Crystal record: TiNbInC (P63mc)

This crystal was modelled from ScNbInC (P63mc; itself made from Ti2AlC by substitution) by replacing Sc by Ti.

How was it computed?
The geometry is from PBE (420 eV cutoff) under symmetry constraints. Values from the machine-learned potential SevenNet-0 and r2SCAN follow a separate relaxation.

Computing times, on virtual CPUs of a shared Intel Xeon (Granite Rapids) server
Method | k-points | One run
PBE | 13×13×3 | 74 s on 1 CPU
r2SCAN | 13×13×3 | 50 s on 1 CPU
SevenNet-0 | n/a | under 1 s on 1 CPU
One run is the wall time to compute the 8-atom cell from scratch, at fixed geometry with those k-points, plus any analysis of its bands, orbitals and charges, which differs between methods.

The density of states is a broadened average over interpolated bands, and can be 20% or more from the value at the Fermi level itself. The formation energy's elemental references include diamond-cubic C.

Where are the atoms?
The crystal is hexagonal (P63mc). Its primitive cell in extended XYZ format, in Å:
8
Lattice="1.5721 -2.723 0 -3.1442 0 0 0 0 -14.4775" pbc="T T T"
C 0 0 -0.061
C 0 0 -7.3
Ti 0 -1.815 -1.16
Ti -1.572 -0.908 -8.399
Nb -1.572 -0.908 -13.29
Nb 0 -1.815 -6.051
In -1.572 -0.908 -3.585
In 0 -1.815 -10.824

What does the calculation predict?
Property | PBE | SevenNet-0 | r2SCAN
Formation energy (eV/atom) | −0.622 | −0.623 | −0.714
Volume per atom (Å³) | 15.49 | 15.64 | 15.31
Bulk modulus (GPa) | n/a | 134 | n/a
Density of states at E_F (states/eV per atom) | 0.36 | n/a | 0.32

It has no band gap in PBE, and the states at the Fermi level are mainly Nb d and Ti d.

What is known of its stability?
At 0 K, SevenNet-0 finds no imaginary vibration in a supercell of 32 atoms.